Relaxed structures: B2NP

Films of B2NP with (11-20) faces were cut to different thicknesses. Each has the bulk's composition, and bare surfaces. Indices refer to the conventional cell of the ordered crystal (R3m). The in-plane lattice was held at the bulk's, and all atoms relaxed.

B2NP (R3m), relaxed in r2SCAN:
{"group": "R3m", "cell": {"a": 2.915, "c": 28.542}, "sites": [["B", "3a", 0, 0, 0.0012], ["B", "3a", 0, 0, 0.2616], ["B", "3a", 0, 0, 0.5002], ["B", "3a", 0, 0, 0.7393], ["N", "3a", 0, 0, 0.055], ["N", "3a", 0, 0, 0.3168], ["P", "3a", 0, 0, 0.568], ["P", "3a", 0, 0, 0.8079]]}

The (11-20) surface of B2NP (R3m), 4.4 Å film, relaxed in r2SCAN:
24
Lattice="9.6616 -0.0082 0 -0.8755 4.9732 0 0 0 15.9003" pbc="T T F"
P 6.788 0.35 6.102
P 3.709 1.565 6.092
B 4.898 0.157 6.563
N 1.076 2.651 6.706
B 7.01 3.849 6.663
N 8.46 3.875 6.716
B 1.907 1.422 6.851
B -0.362 2.648 6.898
N 1.556 0.298 7.95
B 7.34 1.101 7.95
N 8.842 1.458 7.95
B 4.303 2.272 7.95
P 6.207 2.646 7.95
B 1.48 3.658 7.95
P 3.417 3.979 7.95
B -0.835 4.921 7.95
B 1.907 1.422 9.049
B -0.362 2.648 9.002
N 1.076 2.651 9.194
B 7.01 3.849 9.237
N 8.46 3.875 9.184
B 4.898 0.157 9.338
P 6.788 0.35 9.799
P 3.709 1.565 9.809

The (11-20) surface of B2NP (R3m), 4.4 Å film, relaxed in PBEsol:
24
Lattice="9.6578 0 0 -0.871 4.9474 0 0 0 15.9003" pbc="T T F"
P 6.769 0.368 6.12
P 3.702 1.567 6.099
B 4.895 0.187 6.608
N 1.079 2.635 6.705
B 7.015 3.853 6.677
N 8.458 3.864 6.724
B 1.918 1.418 6.881
B -0.354 2.63 6.913
N 1.561 0.274 7.95
B 7.353 1.085 7.95
N 8.85 1.443 7.95
B 4.311 2.225 7.95
P 6.208 2.63 7.95
B 1.463 3.643 7.95
P 3.411 3.942 7.95
B -0.834 4.898 7.95
B 1.918 1.418 9.02
B -0.354 2.63 8.988
N 1.079 2.635 9.196
B 7.015 3.853 9.223
N 8.458 3.864 9.177
B 4.895 0.187 9.292
P 6.769 0.368 9.781
P 3.702 1.567 9.801

The (11-20) surface of B2NP (R3m), 5.8 Å film, relaxed in r2SCAN:
32
Lattice="9.6616 -0.0082 0 -0.8755 4.9732 0 0 0 17.3504" pbc="T T F"
P 6.746 0.139 5.771
P 3.833 1.791 6.034
B 4.934 0.244 6.374
B 6.903 3.753 6.724
B 2.012 1.571 6.769
N 8.368 3.735 6.797
N 1.074 2.724 6.867
B 0.086 0.102 7.049
B -0.399 2.557 6.983
N 1.541 0.251 7.064
B 1.528 4.043 7.142
N 8.829 1.218 7.306
B 7.338 0.941 7.559
B 4.313 2.486 7.838
P 3.387 4.159 7.781
P 6.278 2.55 8.027
P 6.716 0.064 9.324
B 4.75 0 9.512
P 3.825 1.672 9.569
B 6.9 3.427 9.792
N 8.392 3.704 10.044
B 1.966 1.557 10.208
B -0.351 2.588 10.301
N 1.103 2.737 10.286
B 0.039 0.07 10.367
N 1.511 0.237 10.483
N 8.805 1.248 10.554
B 7.341 1.267 10.627
B 1.574 4.058 10.581
B 4.496 2.731 10.976
P 3.395 4.277 11.316
P 6.308 2.626 11.579

The (11-20) surface of B2NP (R3m), 5.8 Å film, relaxed in PBEsol:
32
Lattice="9.6578 0 0 -0.871 4.9474 0 0 0 17.3504" pbc="T T F"
P 6.742 0.139 5.758
P 3.834 1.801 6.034
B 4.937 0.258 6.374
B 6.892 3.749 6.748
B 2.02 1.576 6.787
N 8.36 3.722 6.815
N 1.073 2.714 6.882
B -0.401 2.547 6.997
B 0.089 0.103 7.057
N 1.544 0.255 7.068
B 1.54 4.031 7.146
N 8.82 1.215 7.308
B 7.338 0.913 7.551
B 4.314 2.47 7.84
P 3.394 4.146 7.78
P 6.274 2.519 8.04
P 6.709 0.046 9.311
B 3.878 4.944 9.511
P 3.83 1.673 9.571
B 6.902 3.387 9.799
N 8.385 3.688 10.043
B 1.975 1.558 10.205
B -0.346 2.576 10.293
N 1.109 2.729 10.283
B 0.035 0.073 10.353
N 1.509 0.24 10.468
N 8.796 1.249 10.535
B 7.328 1.275 10.602
B 1.584 4.05 10.564
B 4.502 2.732 10.977
P 3.399 4.274 11.317
P 6.306 2.612 11.592

The (11-20) surface of B2NP (R3m), 7.3 Å film, relaxed in r2SCAN:
40
Lattice="9.6616 -0.0082 0 -0.8755 4.9732 0 0 0 18.8006" pbc="T T F"
P 6.848 0.425 5.984
P 3.623 1.553 6.003
B 4.902 0.209 6.444
B 7.049 3.945 6.645
N 1.075 2.638 6.918
N 8.495 3.92 6.888
B 1.9 1.396 7.01
B -0.358 2.655 7.114
B 4.347 2.366 7.74
B 7.325 1.191 7.845
P 6.239 2.722 7.797
P 3.429 4.009 7.804
N 8.841 1.518 8.041
B 1.503 3.645 8.025
N 1.552 0.296 8.068
B -0.842 4.91 8.059
P 6.711 0.261 9.4
B 1.933 1.12 9.4
P 3.853 1.506 9.4
B -0.427 2.459 9.4
N 1.124 2.834 9.4
B 6.858 3.673 9.4
N 8.42 4.044 9.4
B 3.975 4.889 9.4
N 1.552 0.296 10.732
B -0.842 4.91 10.741
N 8.841 1.518 10.759
B 1.503 3.645 10.775
B 7.325 1.191 10.955
P 6.239 2.722 11.003
P 3.429 4.009 10.996
B 4.347 2.366 11.06
B -0.358 2.655 11.686
B 1.9 1.396 11.791
N 1.075 2.638 11.883
N 8.495 3.92 11.912
B 7.049 3.945 12.156
B 4.902 0.209 12.357
P 6.848 0.425 12.817
P 3.623 1.553 12.798

The (11-20) surface of B2NP (R3m), 7.3 Å film, relaxed in PBEsol:
40
Lattice="9.6578 0 0 -0.871 4.9474 0 0 0 18.8006" pbc="T T F"
P 6.84 0.442 5.986
P 3.617 1.56 5.999
B 4.905 0.231 6.455
B 7.042 3.936 6.652
N 1.079 2.629 6.928
N 8.488 3.902 6.9
B 1.911 1.394 7.024
B -0.356 2.636 7.122
B 4.348 2.343 7.737
B 7.333 1.171 7.845
P 6.239 2.702 7.8
P 3.43 3.995 7.801
N 8.847 1.492 8.043
B 1.496 3.656 8.027
N 1.556 0.285 8.069
B -0.845 4.897 8.06
P 6.708 0.254 9.4
B 1.918 1.153 9.4
P 3.847 1.502 9.4
B -0.426 2.457 9.4
N 1.133 2.811 9.4
B 6.871 3.644 9.4
N 8.426 4.015 9.4
B 3.979 4.858 9.4
N 1.556 0.285 10.732
B -0.845 4.897 10.74
N 8.847 1.492 10.758
B 1.496 3.656 10.773
B 7.333 1.171 10.955
P 6.239 2.702 11.001
P 3.43 3.995 10.999
B 4.348 2.343 11.063
B -0.356 2.636 11.678
B 1.911 1.394 11.776
N 1.079 2.629 11.873
N 8.488 3.902 11.901
B 7.042 3.936 12.149
B 4.905 0.231 12.345
P 6.84 0.442 12.814
P 3.617 1.56 12.802
